Relaxed structures: Ga3As2Sb

In Ga3As2Sb, every Ga atom was replaced by Al or In. Each began in the structure of Ga3As2Sb, and the atoms and the lattice relaxed within its symmetry.

Ga3As2Sb (P31m), relaxed in r2SCAN (VASP):
{"group": "P31m", "cell": {"a": 7.108, "c": 6.771}, "sites": [["As", "1a", 0, 0, 0.3742], ["As", "3c", 0, 0.6718, 0.8739], ["Ga", "1a", 0, 0, 0.0062], ["Ga", "2b", "1/3", "2/3", 0.9829], ["Ga", "3c", 0, 0.6843, 0.5098], ["Sb", "2b", "1/3", "2/3", 0.3733]]}

Ga3As2Sb (P31m), relaxed in PBEsol (VASP):
{"group": "P31m", "cell": {"a": 7.096, "c": 6.756}, "sites": [["As", "1a", 0, 0, 0.3735], ["As", "3c", 0, 0.6717, 0.8743], ["Ga", "1a", 0, 0, 0.0056], ["Ga", "2b", "1/3", "2/3", 0.9826], ["Ga", "3c", 0, 0.6844, 0.5101], ["Sb", "2b", "1/3", "2/3", 0.3732]]}

Al3As2Sb (P31m), relaxed in PBEsol (VASP):
{"group": "P31m", "cell": {"a": 7.135, "c": 6.782}, "sites": [["Al", "1a", 0, 0, 0.0057], ["Al", "2b", "1/3", "2/3", 0.9803], ["Al", "3c", 0, 0.6855, 0.5112], ["As", "1a", 0, 0, 0.3724], ["As", "3c", 0, 0.6724, 0.8757], ["Sb", "2b", "1/3", "2/3", 0.3723]]}

In3As2Sb (P31m), relaxed in PBEsol (VASP):
{"group": "P31m", "cell": {"a": 7.616, "c": 7.234}, "sites": [["As", "1a", 0, 0, 0.3729], ["As", "3c", 0, 0.6715, 0.8753], ["In", "1a", 0, 0, 0.0049], ["In", "2b", "1/3", "2/3", 0.983], ["In", "3c", 0, 0.6826, 0.5097], ["Sb", "2b", "1/3", "2/3", 0.3726]]}

Al3As2Sb (P31m), held on the lattice of Ga3As2Sb, relaxed in r2SCAN (VASP):
{"group": "P31m", "cell": {"a": 7.109, "c": 6.771}, "sites": [["Al", "1a", 0, 0, 0.006], ["Al", "2b", "1/3", "2/3", 0.9804], ["Al", "3c", 0, 0.6858, 0.5115], ["As", "1a", 0, 0, 0.3725], ["As", "3c", 0, 0.6725, 0.8753], ["Sb", "2b", "1/3", "2/3", 0.3721]]}

Al3As2Sb (P31m), held on the lattice of Ga3As2Sb, relaxed in PBEsol (VASP):
{"group": "P31m", "cell": {"a": 7.096, "c": 6.756}, "sites": [["Al", "1a", 0, 0, 0.0059], ["Al", "2b", "1/3", "2/3", 0.9801], ["Al", "3c", 0, 0.6856, 0.5116], ["As", "1a", 0, 0, 0.372], ["As", "3c", 0, 0.6724, 0.8758], ["Sb", "2b", "1/3", "2/3", 0.372]]}
